Monoclinic RbNa7Mn2O6 from first principles

The starting structure is that of RbNa7Co2O6 (C2/m), with Co replaced by Mn.

Method
VASP relaxed the atoms and the lattice in PBE+U, with PBE PAW potentials (O, Na_pv, Mn_pv, Rb_sv), a 520 eV cutoff, Gaussian smearing of 0.05 eV, U = 3.9 eV on Mn d and 6×6×2 k-points along the computed cell's own vectors. r2SCAN was run once at that geometry, with no U, from the same starting spins. The spins are collinear and spin–orbit coupling is left out, so no moment has an orbital part. An atom's moment is the part within a sphere round it, so the atoms' moments needn't add up to the cell's. In a test, such moments on V to Ni lay typically 0.2 to 0.4 μB from measured ordered moments. In a test, a search of spin orders like the one below ended with antiparallel spins for three in four known antiferromagnets, and with parallel ones for seven in eight ferromagnets.

Computing times, on virtual CPUs of a shared Intel Xeon server
Method | k-points | Work | Runs | Total CPU time
PBE+U (VASP) | 6×6×2 | 1 cell of 16 atoms, relaxed | 5 | 75 min
r2SCAN (VASP) | 6×6×2 | 1 cell of 16 atoms, fixed geometry | 1 | 41 min
A total includes any relaxation, mostly from another method's geometry, and further runs for band edges, spin states, other properties or references, whose cells and meshes can differ.

The PBE+U formation energy is against the pure elements, each relaxed by the same method but with no U on Mn. It includes the fitted corrections of Wang et al. (2021) that the Materials Project uses: −0.687 eV for each O and −1.668 eV for each Mn. In a test on known compounds, such values lay typically 0.05 eV per atom from measured enthalpies, and over 0.18 in one case of ten. It doesn't show whether the crystal is stable against other compounds.

Results
Net spin moment of the 16-atom cell: PBE+U gives 0.00 μB, r2SCAN gives 0.00 μB
Formation energy: PBE+U gives −1.579 eV/atom
Volume: PBE+U gives 17.23 Å³ per atom

In PBE+U the state given has antiparallel spins that cancel, and a gap at the computed k-points. Its spins started with sizes of 5 μB on Mn. The crystal was first relaxed from a start with parallel spins, and one other pattern of signs was then tried at that geometry. That lay 3 meV per atom of Mn below the first state, so it was relaxed in its turn and is the one given. The first had parallel spins, with a net moment of 9.99 μB for this cell. So small a difference leaves the true order open. The relaxation kept the symmetry of the atoms and their starting spins. Any distortions of under 0.02 Å were then averaged out.

Structure
The crystal is monoclinic (C2/m). Its 16-atom cell in POSCAR format:
RbNa7Mn2O6
1.0
5.7095 -2.1553 -0.02
5.7095 2.1553 -0.02
-0.3064 0 11.2046
O Na Mn Rb
6 7 2 1
Direct
0.4022 0.4022 0.7685
0.331 0.331 0.1032
0.669 0.669 0.8968
0.3238 0.3238 0.3961
0.5978 0.5978 0.2315
0.6762 0.6762 0.6039
0.1681 0.1681 0.228
0.2728 0.2728 0.5973
0.7584 0.7584 0.0876
0.7272 0.7272 0.4027
0.8319 0.8319 0.772
0.2416 0.2416 0.9124
0.5 0.5 0
0.4278 0.4278 0.2572
0.5722 0.5722 0.7428
0 0 0.5

Spin moments in μB, in the same order of atoms:
PBE+U: −0.03 0.06 −0.06 0.02 0.03 −0.02 0.00 0.00 0.00 0.00 0.00 0.00 0.00 4.44 −4.44 0.00
r2SCAN: −0.06 0.10 −0.10 0.06 0.06 −0.06 0.00 0.00 0.00 0.00 0.00 0.00 0.00 4.28 −4.28 0.00